Relaxed structures: Ti

The outermost plane of Ti on both faces of a (11-20) film of Ti was replaced by Al, Ni or Ta. The film has 10 atoms in its cell. They relaxed, at the in-plane lattice that an earlier step gave it.

A (11-20) film of Ti, about 7 Å thick, relaxed in PBEsol (GPAW):
10
Lattice="4.5775 0 0 0 5.0175 0 0 0 18.7937" pbc="T T F"
Ti 3.433 1.007 6.599
Ti 1.144 4.01 6.599
Ti 1.144 1.687 7.978
Ti 3.433 3.331 7.978
Ti 3.433 0.865 9.397
Ti 1.144 4.152 9.397
Ti 1.144 1.687 10.816
Ti 3.433 3.331 10.816
Ti 3.433 1.007 12.195
Ti 1.144 4.01 12.195

A (11-20) film of Ti, about 7 Å thick, with Al for the outermost Ti, relaxed in PBEsol (GPAW):
10
Lattice="4.5775 0 0 0 5.0175 0 0 0 18.5692" pbc="T T F"
Al 3.433 0.888 6.405
Al 1.144 4.129 6.405
Ti 1.144 1.613 7.727
Ti 3.433 3.405 7.727
Ti 3.433 0.948 9.285
Ti 1.144 4.07 9.285
Ti 1.144 1.613 10.842
Ti 3.433 3.405 10.842
Al 3.433 0.888 12.165
Al 1.144 4.129 12.165

A (11-20) film of Ti, about 7 Å thick, with Ni for the outermost Ti, relaxed in PBEsol (GPAW):
10
Lattice="4.5775 0 0 0 5.0175 0 0 0 18.5692" pbc="T T F"
Ni 3.433 0.797 7.013
Ni 1.144 4.221 7.013
Ti 1.144 1.594 7.801
Ti 3.433 3.423 7.801
Ti 3.433 0.828 9.285
Ti 1.144 4.19 9.285
Ti 1.144 1.594 10.769
Ti 3.433 3.423 10.769
Ni 3.433 0.797 11.556
Ni 1.144 4.221 11.556

A (11-20) film of Ti, about 7 Å thick, with Ta for the outermost Ti, relaxed in PBEsol (GPAW):
10
Lattice="4.5775 0 0 0 5.0175 0 0 0 18.5692" pbc="T T F"
Ta 3.433 0.834 6.534
Ta 1.144 4.184 6.534
Ti 1.144 1.733 7.807
Ti 3.433 3.285 7.807
Ti 3.433 0.852 9.285
Ti 1.144 4.166 9.285
Ti 1.144 1.733 10.762
Ti 3.433 3.285 10.762
Ta 3.433 0.834 12.035
Ta 1.144 4.184 12.035
